Relaxed structures: TiV2Mn

In TiV2Mn, a fraction x of the Ti atoms was replaced by Hf. Every composition used one cell of 12 atoms with 3 of these sites, and the atoms and the lattice relaxed.

TiV2Mn (Immm), relaxed in HSEsol:
{"group": "Immm", "cell": {"a": 2.916, "b": 3.998, "c": 8.694}, "sites": [["Mn", "2c", 0, 0, 0.5], ["Ti", "2a", 0, 0, 0], ["V", "4j", 0, 0.5, 0.2319]]}

HfTi2V6Mn3 (Immm), relaxed in PBEsol:
{"group": "Immm", "cell": {"a": 4.171, "b": 8.63, "c": 8.847}, "sites": [["Hf", "2a", 0, 0, 0], ["Mn", "2d", 0, 0.5, 0], ["Mn", "4j", 0, 0.5, 0.3271], ["Ti", "4i", 0, 0, 0.3364], ["V", "4h", 0, 0.2614, 0.5], ["V", "8l", 0, 0.2698, 0.1684]]}

HfTi2V6Mn3 (Immm), relaxed in r2SCAN+rVV10:
{"group": "Immm", "cell": {"a": 4.195, "b": 8.685, "c": 8.888}, "sites": [["Hf", "2a", 0, 0, 0], ["Mn", "2d", 0, 0.5, 0], ["Mn", "4j", 0, 0.5, 0.3275], ["Ti", "4i", 0, 0, 0.3363], ["V", "4h", 0, 0.263, 0.5], ["V", "8l", 0, 0.2715, 0.1685]]}

HfTi2V6Mn3 (Immm), relaxed in HSE06:
{"group": "Immm", "cell": {"a": 4.086, "b": 8.874, "c": 8.926}, "sites": [["Hf", "2a", 0, 0, 0], ["Mn", "2d", 0, 0.5, 0], ["Mn", "4j", 0, 0.5, 0.326], ["Ti", "4i", 0, 0, 0.3369], ["V", "4h", 0, 0.2631, 0.5], ["V", "8l", 0, 0.2724, 0.1685]]}

HfTi2V6Mn3 (Immm), relaxed in HSEsol:
{"group": "Immm", "cell": {"a": 4.045, "b": 8.794, "c": 8.845}, "sites": [["Hf", "2a", 0, 0, 0], ["Mn", "2d", 0, 0.5, 0], ["Mn", "4j", 0, 0.5, 0.326], ["Ti", "4i", 0, 0, 0.3368], ["V", "4h", 0, 0.2628, 0.5], ["V", "8l", 0, 0.2718, 0.1684]]}

Hf2TiV6Mn3 (Immm), relaxed in PBEsol:
{"group": "Immm", "cell": {"a": 4.232, "b": 8.7, "c": 8.925}, "sites": [["Hf", "4i", 0, 0, 0.1695], ["Mn", "2b", 0, 0.5, 0.5], ["Mn", "4j", 0, 0.5, 0.1606], ["Ti", "2c", 0, 0, 0.5], ["V", "4g", 0, 0.2736, 0], ["V", "8l", 0, 0.2659, 0.3356]]}

Hf2TiV6Mn3 (Immm), relaxed in r2SCAN+rVV10:
{"group": "Immm", "cell": {"a": 4.254, "b": 8.761, "c": 8.964}, "sites": [["Hf", "4i", 0, 0, 0.3305], ["Mn", "2d", 0, 0.5, 0], ["Mn", "4j", 0, 0.5, 0.339], ["Ti", "2a", 0, 0, 0], ["V", "4h", 0, 0.2754, 0.5], ["V", "8l", 0, 0.2673, 0.1642]]}

HfV2Mn (Immm), relaxed in r2SCAN:
{"group": "Immm", "cell": {"a": 3.022, "b": 4.331, "c": 8.85}, "sites": [["Hf", "2a", 0, 0, 0], ["Mn", "2c", 0, 0, 0.5], ["V", "4j", 0, 0.5, 0.2282]]}

HfV2Mn (Immm), relaxed in PBEsol:
{"group": "Immm", "cell": {"a": 3.0, "b": 4.298, "c": 8.757}, "sites": [["Hf", "2a", 0, 0, 0], ["Mn", "2c", 0, 0, 0.5], ["V", "4j", 0, 0.5, 0.2299]]}

HfV2Mn (Immm), relaxed in r2SCAN+rVV10:
{"group": "Immm", "cell": {"a": 3.013, "b": 4.318, "c": 8.823}, "sites": [["Hf", "2a", 0, 0, 0], ["Mn", "2c", 0, 0, 0.5], ["V", "4j", 0, 0.5, 0.2285]]}

HfV2Mn (Immm), relaxed in HSE06:
{"group": "Immm", "cell": {"a": 3.037, "b": 4.205, "c": 9.029}, "sites": [["Hf", "2a", 0, 0, 0], ["Mn", "2c", 0, 0, 0.5], ["V", "4j", 0, 0.5, 0.2289]]}

HfV2Mn (Immm), relaxed in HSEsol:
{"group": "Immm", "cell": {"a": 3.008, "b": 4.164, "c": 8.941}, "sites": [["Hf", "2a", 0, 0, 0], ["Mn", "2c", 0, 0, 0.5], ["V", "4j", 0, 0.5, 0.2294]]}
